Computed properties of Al2Ga2CO4 (Cc)

Al2Ga2CO4 was modelled from Al4CO4 (Cmc21) by replacing 50% of the Al by Ga in an ordered pattern.

The geometry is from PBEsol (VASP, 520 eV cutoff) under symmetry constraints. Single-point runs followed with the hybrid HSE06@PBE (GPAW). Values from the machine-learned potential MACE-MPA-0 follow a separate relaxation.

Computing times, on virtual CPUs of a shared server
Method | k-points | One run
PBEsol (VASP) | 5×5×3 | not given
r2SCAN (GPAW) | 5×5×3 | 8.6 min on 8 CPUs
HSE06@PBE (GPAW) | 3×3×2 | 2.8 min on 4 CPUs
MACE-MPA-0 | n/a | under 1 s on 1 CPU
One run is the wall time to compute the 18-atom cell from scratch, at fixed geometry with those k-points, plus any analysis of its bands, orbitals and charges, which differs between methods.

The formation energy's elemental references include diamond-cubic C.

Method | Band gap (eV) | Formation energy (eV/atom) | Volume per atom (Å³) | Bulk modulus (GPa)
PBEsol | 3.25 | −1.880 | 13.01 | n/a
HSE06@PBE | 4.63 | n/a | n/a | n/a
MACE-MPA-0 | n/a | −1.924 | 13.23 | 96

In PBEsol the gap is indirect; the valence edge is mainly O p and C p.

At 0 K, MACE-MPA-0 finds no imaginary vibration in a supercell of 72 atoms. Its PBEsol energy of mixing from Al4CO4 and Ga4CO4 in the Cmc21 structure is −11 meV/atom.

The crystal is monoclinic (Cc). Its primitive cell in fractional coordinates:
a, b, c = 5.221, 5.221, 9.253 Å; α, β, γ = 89.67°, 89.67°, 111.78°
C 0.2046 0.8066 0.6145
C 0.8066 0.2046 0.1145
O 0.1745 0.3199 0.8247
O 0.8198 0.6793 0.3189
O 0.6793 0.8198 0.8189
O 0.3199 0.1745 0.3247
O 0.5487 0.4333 0.5909
O 0.4333 0.5487 0.0909
O 0.8032 0.1822 0.4518
O 0.1822 0.8032 0.9518
Al 0.1108 0.4423 0.9986
Al 0.4423 0.1108 0.4986
Al 0.3995 0.598 0.7107
Al 0.598 0.3995 0.2107
Ga 0.9077 0.5695 0.5031
Ga 0.5695 0.9077 0.0031
Ga 0.0619 0.9382 0.782
Ga 0.9382 0.0619 0.282